Computed properties of AuSbSSe (P21/m)

This crystal was modelled from AgBiSSe (P21/m; itself made from AgBiS2 by substitution) by replacing Bi by Sb, then replacing Ag by Au.

VASP relaxed the cell in PBEsol, with PBE PAW potentials (S, Se, Sb, Au), a 500 eV cutoff, Gaussian smearing of 0.1 eV.

Computing times, on virtual CPUs of a shared server
Method | k-points | One run
PBEsol (VASP) | 7×10×6 | 5.5 min on 2 CPUs
One run is the wall time to compute the 8-atom cell from scratch, at fixed geometry with those k-points, plus any analysis of its bands, orbitals and charges, which differs between methods.

An atom moved by 1.8 Å as the cell relaxed, so its bonds may not be those that it was built with. The cell's proportions changed by 97% as it relaxed. The formation energy's elemental references include the S8 molecule. In PBEsol, the valence edge lies off the points of symmetry and was only roughly located, which at times puts the hole mass 10% or more off.

data_AuSbSSe
_symmetry_space_group_name_H-M 'P21/m'
_symmetry_Int_Tables_number 11
_cell_length_a 7.519
_cell_length_b 3.95
_cell_length_c 8.186
_cell_angle_alpha 90
_cell_angle_beta 107.83
_cell_angle_gamma 90
loop_
_atom_site_label
_atom_site_fract_x
_atom_site_fract_y
_atom_site_fract_z
S1 0.1869 0.25 0.5683
Se1 0.1787 0.75 0.173
Au1 0.5051 0.25 0.6361
Sb1 0.9738 0.25 0.2667

Sb has 3 S at 2.50 to 2.86 and 2 Se at 2.75 Å.

Property | PBEsol
Band gap (eV) | 0.78
Formation energy (eV/atom) | −0.112
Volume per atom (Å³) | 28.93
Harmonic-mean electron mass (m_e) | 0.433
Harmonic-mean hole mass (m_e) | 1.04

In PBEsol the gap is indirect; the valence edge is mainly Se p and Au d.